Relaxed structures: Cs2PtF6

Shear strain was applied to Cs2PtF6 between [1-100] and [11-20]. The strain is the decrease of the right angle between them, in hundredths of a radian. Only the atoms relaxed in the strained cells.

Cs2PtF6 (P-3m1), relaxed in optB88-vdW (VASP):
{"group": "P-3m1", "cell": {"a": 6.228, "c": 4.931}, "sites": [["Cs", "2d", "1/3", "2/3", 0.7077], ["F", "6i", 0.1537, 0.3074, 0.219], ["Pt", "1a", 0, 0, 0]]}

Cs2PtF6 (P-3m1), +0.75% shear strain between [1-100] and [11-20], relaxed in r2SCAN (VASP):
{"group": "P-1", "cell": {"a": 4.984, "b": 6.209, "c": 6.229, "alpha": 119.68, "beta": 90.0, "gamma": 90.0}, "sites": [["Cs", "2i", 0.2947, 0.3333, 0.6662], ["F", "2i", 0.2151, 0.8487, 0.6969], ["F", "2i", 0.2154, 0.8471, 0.152], ["F", "2i", 0.2155, 0.3039, 0.1513], ["Pt", "1a", 0, 0, 0]]}

Cs2PtF6 (P-3m1), +0.75% shear strain between [1-100] and [11-20], relaxed in PBEsol (GPAW):
{"group": "P-1", "cell": {"a": 5.009, "b": 6.166, "c": 6.186, "alpha": 119.68, "beta": 90.0, "gamma": 90.0}, "sites": [["Cs", "2i", 0.2914, 0.3333, 0.6665], ["F", "2i", 0.2122, 0.8483, 0.6965], ["F", "2i", 0.2127, 0.8469, 0.152], ["F", "2i", 0.2134, 0.3037, 0.1515], ["Pt", "1a", 0, 0, 0]]}

Cs2PtF6 (P-3m1), +1.5% shear strain between [1-100] and [11-20], relaxed in r2SCAN (VASP):
{"group": "P-1", "cell": {"a": 4.984, "b": 6.188, "c": 6.229, "alpha": 119.35, "beta": 90.0, "gamma": 90.0}, "sites": [["Cs", "2i", 0.2947, 0.3333, 0.6659], ["F", "2i", 0.215, 0.8495, 0.6977], ["F", "2i", 0.2155, 0.3039, 0.1506], ["F", "2i", 0.2155, 0.8464, 0.1521], ["Pt", "1a", 0, 0, 0]]}

Cs2PtF6 (P-3m1), +1.5% shear strain between [1-100] and [11-20], relaxed in PBEsol (GPAW):
{"group": "P-1", "cell": {"a": 5.009, "b": 6.146, "c": 6.186, "alpha": 119.35, "beta": 90.0, "gamma": 90.0}, "sites": [["Cs", "2i", 0.2915, 0.3333, 0.6663], ["F", "2i", 0.2121, 0.849, 0.6974], ["F", "2i", 0.2128, 0.8462, 0.1522], ["F", "2i", 0.2134, 0.3037, 0.1508], ["Pt", "1a", 0, 0, 0]]}

Cs2PtF6 (P-3m1), +2.25% shear strain between [1-100] and [11-20], relaxed in r2SCAN (VASP):
{"group": "P-1", "cell": {"a": 4.984, "b": 6.168, "c": 6.229, "alpha": 119.03, "beta": 90.0, "gamma": 90.0}, "sites": [["Cs", "2i", 0.2948, 0.3334, 0.6656], ["F", "2i", 0.2151, 0.8504, 0.6987], ["F", "2i", 0.2155, 0.3039, 0.15], ["F", "2i", 0.2159, 0.8457, 0.1523], ["Pt", "1a", 0, 0, 0]]}

Cs2PtF6 (P-3m1), +2.25% shear strain between [1-100] and [11-20], relaxed in PBEsol (GPAW):
{"group": "P-1", "cell": {"a": 5.009, "b": 6.125, "c": 6.186, "alpha": 119.03, "beta": 90.0, "gamma": 90.0}, "sites": [["Cs", "2i", 0.2915, 0.3334, 0.6661], ["F", "2i", 0.2119, 0.8497, 0.6982], ["F", "2i", 0.2129, 0.8455, 0.1524], ["F", "2i", 0.2135, 0.3036, 0.15], ["Pt", "1a", 0, 0, 0]]}

Cs2PtF6 (P-3m1), +2.25% shear strain between [1-100] and [11-20], relaxed in optB88-vdW (VASP):
{"group": "P-1", "cell": {"a": 4.932, "b": 6.167, "c": 6.228, "alpha": 119.03, "beta": 90.0, "gamma": 90.0}, "sites": [["Cs", "2i", 0.2923, 0.3334, 0.6652], ["F", "2i", 0.2181, 0.8485, 0.6949], ["F", "2i", 0.219, 0.3074, 0.1515], ["F", "2i", 0.2197, 0.8439, 0.1538], ["Pt", "1a", 0, 0, 0]]}
